Relaxed structures: CoI3

In CoI3, one I atom in 24 (site 1 of 2) was replaced by Cl, Br or Te. All runs used one cell of 32 atoms, in which the atoms and the lattice relaxed.

CoI3 (C2/m), relaxed in rVV10:
{"group": "C2/m", "cell": {"a": 6.723, "b": 11.643, "c": 6.735, "beta": 107.57}, "sites": [["Co", "4g", 0, 0.1667, 0], ["I", "4i", 0.2137, 0, 0.2348], ["I", "8j", 0.2473, 0.3221, 0.2306]]}

Cl substituting for I (site 1 of 2) in CoI3 (C2/m), 1 in 24, relaxed in r2SCAN+rVV10:
32
Lattice="5.3235 5.702 -6.5209 5.3235 -5.702 -6.5209 -7.9501 -5.702 -6.4239" pbc="T T T"
I 6.14 -2.045 -14.467
I -0.303 -5.702 -14.389
I 2.804 -3.689 -14.43
I -0.494 -2.001 -14.42
Co 4.016 -1.907 -12.993
Co 0.678 -7.626 -12.945
Co 0.678 -3.778 -12.945
Cl -1.831 0 -11.78
I 8.532 -1.976 -11.56
I -1.422 -7.877 -11.454
I 1.59 -5.702 -11.456
I 5.219 -3.669 -11.534
I -1.422 -3.527 -11.454
I 1.898 -2.015 -11.513
I 4.965 0 -11.515
I 4.326 -5.702 -8.101
I -2.245 -5.702 -7.964
I 1.109 0 -7.955
I -5.817 -3.701 -7.899
I 0.817 -3.657 -7.946
I 4.165 -2.05 -7.927
I -2.519 -2.013 -7.909
I 4.165 2.05 -7.927
Co 5.319 -3.891 -6.547
Co -1.307 -3.795 -6.472
Co 2.032 -1.913 -6.474
Co 2.032 1.913 -6.474
Co 5.319 3.891 -6.547
I -3.426 -3.687 -4.992
I 3.208 -3.726 -5.039
I -0.105 -2.033 -5.013
I 2.981 0 -4.986

Cl substituting for I (site 1 of 2) in CoI3 (C2/m), 1 in 24, relaxed in rVV10:
32
Lattice="5.3718 5.7689 -6.449 5.3718 -5.7689 -6.449 -8.0544 -5.7689 -6.3794" pbc="T T T"
I 6.197 -2.057 -14.354
I -0.343 -5.769 -14.29
I 2.822 -3.748 -14.324
I -0.514 -2.012 -14.317
Co 4.036 -1.93 -12.867
Co 0.66 -7.715 -12.821
Co 0.66 -3.823 -12.821
Cl -1.875 0 -11.637
I 5.241 -3.723 -11.384
I 1.882 -2.026 -11.37
I 8.591 -1.989 -11.397
I 5.005 0 -11.363
I -1.474 -7.959 -11.31
I 1.595 -5.769 -11.307
I -1.474 -3.579 -11.31
I 4.35 -5.769 -8.052
I -2.294 -5.769 -7.938
I -5.886 -3.757 -7.868
I 0.825 -3.712 -7.905
I 4.215 -2.062 -7.873
I -2.55 -2.021 -7.875
I 1.099 0 -7.919
I 4.215 2.062 -7.873
Co 5.366 -3.934 -6.472
Co 5.366 3.934 -6.472
Co -1.336 -3.839 -6.418
Co 2.043 -1.935 -6.409
Co 2.043 1.935 -6.409
I 3.219 -3.779 -4.948
I -3.489 -3.743 -4.921
I -0.131 -2.046 -4.935
I 3.013 0 -4.896

Br substituting for I (site 1 of 2) in CoI3 (C2/m), 1 in 24, relaxed in r2SCAN+rVV10:
32
Lattice="5.3228 5.7238 -6.5134 5.3228 -5.7238 -6.5134 -7.9536 -5.7238 -6.4199" pbc="T T T"
I 6.135 -2.051 -14.454
I -0.284 -5.724 -14.404
I 2.806 -3.692 -14.426
I -0.503 -2.027 -14.408
Co 4.009 -1.912 -12.981
Co 0.681 -7.644 -12.945
Co 0.681 -3.803 -12.945
Br -1.761 0 -11.623
I -1.43 -7.844 -11.46
I 1.609 -5.724 -11.461
I 5.209 -3.68 -11.525
I -1.43 -3.604 -11.46
I 1.886 -2.032 -11.505
I 8.528 -2.012 -11.547
I 4.956 0 -11.503
I -2.253 -5.724 -7.954
I 4.351 -5.724 -8.044
I 1.088 0 -7.957
I -5.826 -3.697 -7.895
I 0.812 -3.673 -7.94
I 4.149 -2.054 -7.937
I -2.517 -2.032 -7.913
I 4.149 2.054 -7.937
Co 5.321 -3.862 -6.527
Co -1.314 -3.812 -6.468
Co 2.019 -1.916 -6.476
Co 2.019 1.916 -6.476
Co 5.321 3.862 -6.527
I -3.436 -3.691 -4.992
I 3.205 -3.712 -5.033
I -0.114 -2.044 -5.011
I 2.965 0 -4.993

Br substituting for I (site 1 of 2) in CoI3 (C2/m), 1 in 24, relaxed in rVV10:
32
Lattice="5.3715 5.7912 -6.4431 5.3715 -5.7912 -6.4431 -8.0578 -5.7912 -6.3763" pbc="T T T"
I -0.322 -5.791 -14.31
I 2.825 -3.749 -14.324
I 6.192 -2.062 -14.343
I -0.523 -2.039 -14.308
Co 4.03 -1.935 -12.857
Co 0.664 -7.734 -12.824
Co 0.664 -3.848 -12.824
Br -1.799 0 -11.476
I 5.231 -3.735 -11.377
I 1.872 -2.044 -11.363
I 8.588 -2.026 -11.388
I 4.997 0 -11.352
I -1.482 -7.923 -11.322
I 1.615 -5.791 -11.316
I -1.482 -3.659 -11.322
I 4.378 -5.791 -7.995
I -2.303 -5.791 -7.926
I -5.895 -3.753 -7.865
I 0.82 -3.729 -7.9
I 4.196 -2.066 -7.888
I -2.547 -2.042 -7.88
I 1.077 0 -7.922
I 4.196 2.066 -7.888
Co 5.368 -3.904 -6.454
Co 5.368 3.904 -6.454
Co -1.342 -3.857 -6.414
Co 2.029 -1.938 -6.414
Co 2.029 1.938 -6.414
I 3.216 -3.766 -4.945
I -3.499 -3.747 -4.92
I -0.14 -2.057 -4.934
I 2.996 0 -4.904

Te substituting for I (site 1 of 2) in CoI3 (C2/m), 1 in 24, spin-polarized, relaxed in r2SCAN+rVV10:
32
Lattice="5.3013 5.7458 -6.4938 5.3013 -5.7458 -6.4938 -7.9716 -5.7458 -6.4358" pbc="T T T"
I -0.317 -5.746 -14.402
I 2.773 -3.7 -14.41
I 6.096 -2.059 -14.424
I -0.531 -2.042 -14.394
Co 3.967 -1.912 -12.96
Co -2.65 -9.614 -12.924
Co 0.645 -7.666 -12.938
Co 0.645 -3.826 -12.938
Co -2.65 -1.877 -12.924
I -1.469 -7.836 -11.457
I 1.584 -5.746 -11.459
I -1.469 -3.656 -11.457
I 5.166 -3.673 -11.486
I 1.83 -2.047 -11.49
I 8.493 -2.041 -11.515
Te -1.76 0 -11.549
I 4.905 0 -11.487
I -2.267 -5.746 -7.953
I 4.369 -5.746 -7.97
I 4.089 -2.035 -7.98
I 4.089 2.035 -7.98
I -5.832 -3.704 -7.9
I 0.795 -3.687 -7.93
I -2.529 -2.046 -7.917
I 0.997 0 -7.927
Co -1.335 -3.834 -6.466
Co 1.983 -1.914 -6.479
Co 1.983 1.914 -6.479
I -3.471 -3.699 -4.996
I 3.192 -3.705 -5.021
I -0.135 -2.072 -4.992
I 2.938 0 -5.008

Te substituting for I (site 1 of 2) in CoI3 (C2/m), 1 in 24, spin-polarized, relaxed in rVV10:
32
Lattice="5.3426 5.8154 -6.4234 5.3426 -5.8154 -6.4234 -8.0824 -5.8154 -6.4059" pbc="T T T"
I -0.379 -5.815 -14.316
I 2.778 -3.761 -14.322
I -0.564 -2.06 -14.312
I 6.142 -2.071 -14.32
Co -2.707 -9.742 -12.804
Co 0.615 -7.756 -12.833
Co 0.615 -3.874 -12.833
Co -2.707 -1.889 -12.804
Co 3.971 -1.934 -12.846
I 1.798 -2.057 -11.364
I 8.533 -2.062 -11.359
Te -1.816 0 -11.386
I -1.529 -7.923 -11.323
I 1.577 -5.815 -11.326
I -1.529 -3.708 -11.323
I 5.171 -3.729 -11.345
I 4.929 0 -11.344
I -2.324 -5.815 -7.94
I 4.397 -5.815 -7.909
I -5.907 -3.756 -7.889
I 0.8 -3.745 -7.896
I -2.565 -2.055 -7.899
I 4.128 -2.049 -7.934
I 0.975 0 -7.902
I 4.128 2.049 -7.934
Co -1.371 -3.882 -6.423
Co 1.984 -1.937 -6.42
Co 1.984 1.937 -6.42
I -3.545 -3.758 -4.94
I 3.191 -3.753 -4.935
I -0.172 -2.086 -4.921
I 2.96 0 -4.924
